Crystal record: Sc2CoVO6 (R3)

This crystal was modelled from Sc2TiVO6 (R3) by replacing Ti by Co.

How was it computed?
Structure relaxed by r2SCAN in our DFT code. Relaxed separately: PBEsol (our DFT code) and the machine-learned potential MACE-MPA-0.

Computing times, on virtual CPUs of a shared AMD EPYC server
Method | k-points | One run
r2SCAN (our DFT code) | 8×8×8 | 3.6 min on 1 CPU
r2SCAN (VASP) | 8×8×8 | not given
PBEsol (our DFT code) | 8×8×8 | 2.2 min on 1 CPU
r2SCAN+rVV10 (our DFT code) | 8×8×8 | 2.7 min on 1 CPU
HSE06 (VASP) | 5×5×5 | not given
MACE-MPA-0 | n/a | under 1 s on 1 CPU
PBEsol+DMFT (w2dynamics) | 8×8×8 | not given
One run is the wall time to compute the 10-atom cell from scratch, at fixed geometry with those k-points, plus any analysis of its bands, orbitals and charges, which differs between methods. DMFT's k-points and times are for primitive cells, which can have fewer atoms, and one run covers its bands and all the iterations of its loop.

r2SCAN often misses the gap of magnetic compounds like this one. Bulk Sc2CoVO6 was computed with parallel spins. At its relaxed geometry under PBEsol, one antiparallel start ends within 15 meV per magnetic atom, so the true order is left open. That test may not hold for r2SCAN, which finds much larger moments.

Where are the atoms?
Trigonal, R3 (No. 146, hexagonal axes), with a = 5.171 Å, c = 13.912 Å
O 9b (0.0475, 0.3699, 0.2728), 9b (0.3290, 0.2968, 0.1012)
Sc 3a (0, 0, 0.9963), 3a (0, 0, 0.4966)
Co 3a (0, 0, 0.2103)
V 3a (0, 0, 0.7039)

Sc has 6 O at 2.04 to 2.18 Å; V has 6 O at 1.88 to 2.03 Å; Co has 6 O at 2.00 to 2.22 Å.

What does the calculation predict?
Property | Method and value
Formation energy (eV/atom) | r2SCAN gives −2.907
Spin moment per atom (μB) | r2SCAN gives 0.40, PBEsol gives 0.20
Volume per atom (Å³) | r2SCAN gives 10.74, MACE-MPA-0 gives 11.28

It has no band gap in r2SCAN. The hybrid r2SCANh in our DFT code has no result, as its electronic state failed the program's own checks. The hybrid HSE06 in our DFT code has no result, as its electronic state failed the program's own checks. Dynamical mean-field theory (PBEsol+DMFT in w2dynamics; U = 8.1 eV and J = 0.88 eV on Co d; U = 5.8 eV and J = 0.64 eV on V d; a static U of 8 eV on O p) describes the paramagnet at 600 K. Such results depend on U and J, and a gap is typically 0.6 eV off. The paramagnet is an insulator, whose states are 80% Co and V d just below the gap and 83% just above. It has a gap of about 0.4 eV and unscreened d moments of up to 2.8 μB.

What is known of its stability?
At 0 K, MACE-MPA-0 finds it unstable, with imaginary vibration at the zone centre (down to 69i cm⁻¹).